Relaxed structures: GaB4P4Sb

In GaB4P4Sb, a fraction x of the P atoms was replaced by As. Every composition used one cell of 10 atoms with 4 of these sites, and the atoms and the lattice relaxed.

GaB4P4Sb (I-4), relaxed in MS-B86bl (VASP):
{"group": "I-4", "cell": {"a": 7.666, "c": 4.887}, "sites": [["B", "8g", 0.1089, 0.7108, 0.0346], ["Ga", "2b", 0, 0, 0.5], ["P", "8g", 0.1108, 0.2128, 0.214], ["Sb", "2d", 0, 0.5, 0.75]]}

GaB4P4Sb (I-4), relaxed in r2SCAN+rVV10+SOC (our DFT code):
{"group": "I-4", "cell": {"a": 7.636, "c": 4.869}, "sites": [["B", "8g", 0.1086, 0.71, 0.0328], ["Ga", "2b", 0, 0, 0.5], ["P", "8g", 0.1107, 0.213, 0.2144], ["Sb", "2d", 0, 0.5, 0.75]]}

GaB4AsP3Sb (P1), relaxed in r2SCAN (our DFT code):
10
Lattice="-3.8676 3.8469 2.4518 3.8689 -3.8597 2.4739 3.8746 3.8668 -2.4718" pbc="T T T"
P 2.224 3.003 -1.403
B 0.9 2.264 -0.121
Ga 3.907 3.82 -0.059
B 5.444 0.808 0.209
P 1.667 0.862 1.055
Sb 0 3.864 1.223
P 4.708 2.216 1.399
B 3.036 1.618 2.305
B -1.651 3.056 2.559
As -0.853 1.62 3.86

GaB4AsP3Sb (P1), relaxed in r2SCAN+rVV10+SOC (our DFT code):
10
Lattice="-3.8593 3.8388 2.4471 3.8605 -3.8515 2.4688 3.8664 3.8586 -2.467" pbc="T T T"
P 2.22 2.996 -1.401
B 0.898 2.259 -0.121
Ga 3.899 3.812 -0.059
B 5.432 0.807 0.209
P 1.664 0.861 1.053
Sb 0 3.855 1.221
P 4.698 2.211 1.396
B 3.029 1.615 2.3
B -1.647 3.049 2.555
As -0.851 1.616 3.853

GaB4As2P2Sb (P1), relaxed in r2SCAN (our DFT code):
10
Lattice="-3.8931 3.8974 2.4668 3.9075 -3.909 2.5075 3.897 3.913 -2.485" pbc="T T T"
P 2.239 3.062 -1.409
B 0.872 2.347 -0.168
Ga 3.894 3.835 0.003
B 5.489 0.813 0.218
As 1.67 0.87 1.076
Sb 0.012 3.917 1.235
P 4.758 2.223 1.425
B 3.111 1.666 2.393
B -1.633 3.037 2.533
As -0.857 1.644 3.888

GaB4As2P2Sb (P1), relaxed in MS-B86bl (VASP):
10
Lattice="-3.903 3.9097 2.4722 3.9183 -3.9236 2.518 3.9055 3.9261 -2.494" pbc="T T T"
P 2.249 3.073 -1.415
B 0.878 2.355 -0.181
Ga 3.908 3.846 0.012
B 5.503 0.812 0.23
As 1.674 0.874 1.074
Sb 0.011 3.929 1.235
P 4.769 2.226 1.43
B 3.118 1.677 2.396
B -1.644 3.041 2.538
As -0.863 1.649 3.902

GaB4As2P2Sb (P1), relaxed in r2SCAN+rVV10+SOC (our DFT code):
10
Lattice="-3.8843 3.8886 2.4617 3.8984 -3.9002 2.502 3.8881 3.904 -2.4798" pbc="T T T"
P 2.234 3.055 -1.406
B 0.87 2.342 -0.168
Ga 3.885 3.826 0.003
B 5.476 0.811 0.218
As 1.666 0.869 1.073
Sb 0.012 3.908 1.232
P 4.748 2.219 1.422
B 3.103 1.662 2.387
B -1.629 3.03 2.529
As -0.855 1.64 3.88

GaB4As2P2Sb (P1), relaxed in LDA (CP2K):
10
Lattice="-3.8507 3.8546 2.4408 3.8643 -3.8669 2.4812 3.8548 3.871 -2.46" pbc="T T T"
P 2.21 3.027 -1.4
B 0.864 2.325 -0.168
Ga 3.851 3.791 0.003
B 5.426 0.803 0.216
As 1.657 0.863 1.059
Sb 0.012 3.873 1.221
P 4.707 2.194 1.414
B 3.078 1.648 2.369
B -1.614 3.003 2.504
As -0.851 1.631 3.852

GaB4As3PSb (P1), relaxed in r2SCAN+rVV10+SOC (our DFT code):
10
Lattice="-3.9291 3.9227 2.4962 3.9421 -3.9214 2.5146 3.9404 3.9326 -2.4942" pbc="T T T"
P 2.246 3.065 -1.412
B 0.88 2.359 -0.157
Ga 3.905 3.903 -0.041
B 5.572 0.778 0.165
As 1.69 0.888 1.094
Sb 0.02 3.933 1.255
As 4.806 2.259 1.436
B 3.084 1.659 2.46
B -1.59 3.094 2.612
As -0.842 1.659 3.92

GaB4As4Sb (I-4), relaxed in r2SCAN (our DFT code):
{"group": "I-4", "cell": {"a": 7.97, "c": 5.071}, "sites": [["As", "8g", 0.1098, 0.2136, 0.2178], ["B", "8g", 0.1054, 0.7034, 0.0207], ["Ga", "2b", 0, 0, 0.5], ["Sb", "2d", 0, 0.5, 0.75]]}

GaB4As4Sb (I-4), relaxed in PBEsol (our DFT code):
{"group": "I-4", "cell": {"a": 7.936, "c": 5.053}, "sites": [["As", "8g", 0.1102, 0.2143, 0.2164], ["B", "8g", 0.1056, 0.7032, 0.0209], ["Ga", "2b", 0, 0, 0.5], ["Sb", "2d", 0, 0.5, 0.75]]}

GaB4As4Sb (I-4), relaxed in MS-B86bl (VASP):
{"group": "I-4", "cell": {"a": 8.001, "c": 5.096}, "sites": [["As", "8g", 0.1099, 0.2137, 0.2173], ["B", "8g", 0.1056, 0.7035, 0.0213], ["Ga", "2b", 0, 0, 0.5], ["Sb", "2d", 0, 0.5, 0.75]]}

GaB4As4Sb (I-4), relaxed in r2SCAN+rVV10+SOC (our DFT code):
{"group": "I-4", "cell": {"a": 7.949, "c": 5.059}, "sites": [["As", "8g", 0.1098, 0.2136, 0.2176], ["B", "8g", 0.1055, 0.7034, 0.0208], ["Ga", "2b", 0, 0, 0.5], ["Sb", "2d", 0, 0.5, 0.75]]}

GaB4As4Sb (I-4), relaxed in LDA (CP2K):
{"group": "I-4", "cell": {"a": 7.881, "c": 5.016}, "sites": [["As", "8g", 0.1101, 0.2144, 0.2166], ["B", "8g", 0.1054, 0.703, 0.0203], ["Ga", "2b", 0, 0, 0.5], ["Sb", "2d", 0, 0.5, 0.75]]}
